Orthorhombic Pd4ZnAl from first principles

The starting structure is that of Pd2Al (Pnma), with half of the Al replaced by Zn in one ordered arrangement.

Method
The geometry is from PBEsol (VASP, 450 eV cutoff) under symmetry constraints. Values from the machine-learned potential PET-MAD-S 1.6 follow a separate relaxation.

Computing times, on virtual CPUs of a shared server
Method | k-points | One run
PBEsol (VASP) | 8×6×4 | 6.3 min on 1 CPU
PET-MAD-S 1.6 | n/a | under 1 s on 1 CPU
One run is the wall time to compute the 12-atom cell from scratch, at fixed geometry with those k-points, plus any analysis of its bands, orbitals and charges, which differs between methods.

The density of states is a broadened average over interpolated bands, and can be 20% or more from the value at the Fermi level itself.

Structure
The crystal is orthorhombic, Pmn21 (No. 31), with a = 4.069 Å, b = 5.368 Å, c = 7.739 Å. Its sites are Al 2a (0, 0.936, 0.101); Zn 2a (0, 0.435, 0.400); Pd 2a (0, 0.292, 0.721), 2a (0, 0.794, 0.778), 2a (0, 0.414, 0.069), 2a (0, 0.919, 0.431).

Properties
Formation energy (eV/atom): PBEsol gives −0.651, PET-MAD-S 1.6 gives −0.671
Volume per atom (Å³): PBEsol gives 14.09, PET-MAD-S 1.6 gives 14.31
Bulk modulus (GPa): PBEsol gives 180, PET-MAD-S 1.6 gives 151
Density of states within 0.4 eV of E_F (states/eV per atom): PBEsol gives 0.34
Shear modulus (GPa): PBEsol gives 56, PET-MAD-S 1.6 gives 56

It has no band gap in PBEsol.

Stability
At 0 K, PET-MAD-S 1.6 finds no imaginary vibration in a supercell of 48 atoms.